Relaxed structures: LaMoO4

Films of LaMoO4 with (010) faces were cut to different thicknesses. Each has the bulk's composition, and bare surfaces. Indices refer to the conventional cell of the ordered crystal (C2/c). The in-plane lattice was held at the bulk's, and all atoms relaxed.

The (010) surface of LaMoO4 (C2/c), 5.7 Å film, spin-polarized, relaxed in r2SCAN:
12
Lattice="5.563 0.0435 0 -0.5395 5.1238 0 0 0 17.9978" pbc="T T F"
O 3.751 3.053 6.623
O 1.003 4.676 6.623
Mo 2.377 3.865 7.443
La -0.135 1.281 7.584
O 3.658 0.121 8.477
O 1.635 2.484 8.477
O 0.876 0.099 9.52
O 4.417 2.506 9.52
La 2.647 1.303 10.414
Mo -0.405 3.843 10.554
O 0.969 3.031 11.375
O 3.785 4.698 11.375

The (010) surface of LaMoO4 (C2/c), 5.7 Å film, spin-polarized, relaxed in PBEsol:
12
Lattice="5.519 0 0 -0.5749 5.0759 0 0 0 17.9978" pbc="T T F"
O 3.636 2.949 6.547
O 1.02 4.664 6.547
Mo 2.328 3.807 7.395
La -0.144 1.269 7.628
O 3.614 0.039 8.56
O 1.618 2.499 8.56
O 0.854 0.039 9.438
O 4.377 2.499 9.438
La 2.616 1.269 10.37
Mo -0.431 3.807 10.603
O 0.877 2.949 11.451
O 3.78 4.664 11.451

The (010) surface of LaMoO4 (C2/c), 11.4 Å film, spin-polarized, relaxed in r2SCAN:
24
Lattice="5.563 0.0435 0 -0.5395 5.1238 0 0 0 23.7147" pbc="T T F"
O 3.682 3.247 6.463
O 1.071 4.482 6.463
Mo 2.377 3.865 7.436
La -0.135 1.281 7.787
O 3.542 0.122 8.4
O 1.751 2.483 8.4
O 4.464 2.661 9.395
O 0.289 5.068 9.395
La 2.647 1.303 10.444
Mo -0.405 3.843 10.784
O 0.993 2.684 11.5
O 3.76 5.045 11.5
O 1.263 0.122 12.215
O 4.03 2.483 12.215
Mo -0.135 1.281 12.93
La 2.377 3.865 13.271
O 4.734 0.099 14.319
O 0.559 2.506 14.319
O 3.273 2.684 15.315
O 1.481 5.045 15.315
La -0.405 3.843 15.928
Mo 2.647 1.303 16.278
O 3.952 0.685 17.252
O 1.341 1.921 17.252

The (010) surface of LaMoO4 (C2/c), 11.4 Å film, spin-polarized, relaxed in PBEsol:
24
Lattice="5.519 0 0 -0.5749 5.0759 0 0 0 23.7147" pbc="T T F"
O 3.667 3.115 6.552
O 0.99 4.499 6.552
Mo 2.328 3.807 7.463
La -0.144 1.269 7.736
O 3.555 0.109 8.463
O 1.676 2.429 8.463
O 4.434 2.593 9.46
O 0.223 5.021 9.46
La 2.616 1.269 10.425
Mo -0.431 3.807 10.785
O 0.948 2.656 11.49
O 3.709 4.958 11.49
O 1.235 0.118 12.225
O 3.997 2.42 12.225
Mo -0.144 1.269 12.93
La 2.328 3.807 13.29
O 4.721 0.055 14.255
O 0.511 2.483 14.255
O 3.268 2.647 15.252
O 1.389 4.967 15.252
La -0.431 3.807 15.979
Mo 2.616 1.269 16.252
O 3.954 0.577 17.163
O 1.277 1.961 17.163

The (010) surface of LaMoO4 (C2/c), 17.2 Å film, spin-polarized, relaxed in r2SCAN:
36
Lattice="5.563 0.0435 0 -0.5395 5.1238 0 0 0 29.4316" pbc="T T F"
O 3.684 3.252 6.442
O 1.07 4.477 6.442
Mo 2.377 3.865 7.415
La -0.135 1.281 7.771
O 3.535 0.122 8.379
O 1.758 2.483 8.379
O 4.471 2.653 9.379
O 0.282 5.076 9.379
La 2.647 1.303 10.437
Mo -0.405 3.843 10.758
O 1.026 2.726 11.453
O 3.728 5.003 11.453
O 1.212 0.149 12.198
O 4.081 2.456 12.198
Mo -0.135 1.281 12.945
La 2.377 3.865 13.366
O 4.793 0.088 14.162
O 0.501 2.517 14.162
O 2.011 0.066 15.27
O 3.282 2.539 15.27
La -0.405 3.843 16.066
Mo 2.647 1.303 16.487
O 3.993 0.171 17.234
O 1.3 2.434 17.234
O 3.807 2.748 17.979
O 0.947 4.981 17.979
Mo 2.377 3.865 18.673
La -0.135 1.281 18.995
O 1.69 2.631 20.052
O 3.064 5.098 20.052
O 0.754 0.1 21.053
O 4.54 2.505 21.053
La 2.647 1.303 21.661
Mo -0.405 3.843 22.017
O 0.902 3.231 22.989
O 3.851 4.499 22.989

The (010) surface of LaMoO4 (C2/c), 17.2 Å film, spin-polarized, relaxed in PBEsol:
36
Lattice="5.519 0 0 -0.5749 5.0759 0 0 0 29.4316" pbc="T T F"
O 3.668 3.146 6.536
O 0.989 4.468 6.536
Mo 2.328 3.807 7.462
La -0.144 1.269 7.752
O 3.535 0.115 8.452
O 1.697 2.423 8.452
O 4.445 2.588 9.454
O 0.212 5.026 9.454
La 2.616 1.269 10.445
Mo -0.431 3.807 10.788
O 0.964 2.68 11.469
O 3.692 4.934 11.469
O 1.219 0.128 12.206
O 4.012 2.41 12.206
Mo -0.144 1.269 12.934
La 2.328 3.807 13.387
O 4.765 0.038 14.172
O 0.466 2.5 14.172
O 2.006 0.038 15.26
O 3.226 2.5 15.26
La -0.431 3.807 16.045
Mo 2.616 1.269 16.497
O 3.979 0.128 17.226
O 1.253 2.41 17.226
O 3.724 2.68 17.962
O 0.933 4.934 17.962
Mo 2.328 3.807 18.644
La -0.144 1.269 18.986
O 1.685 2.588 19.978
O 2.971 5.026 19.978
O 0.775 0.115 20.979
O 4.456 2.423 20.979
La 2.616 1.269 21.679
Mo -0.431 3.807 21.97
O 0.908 3.146 22.895
O 3.749 4.468 22.895
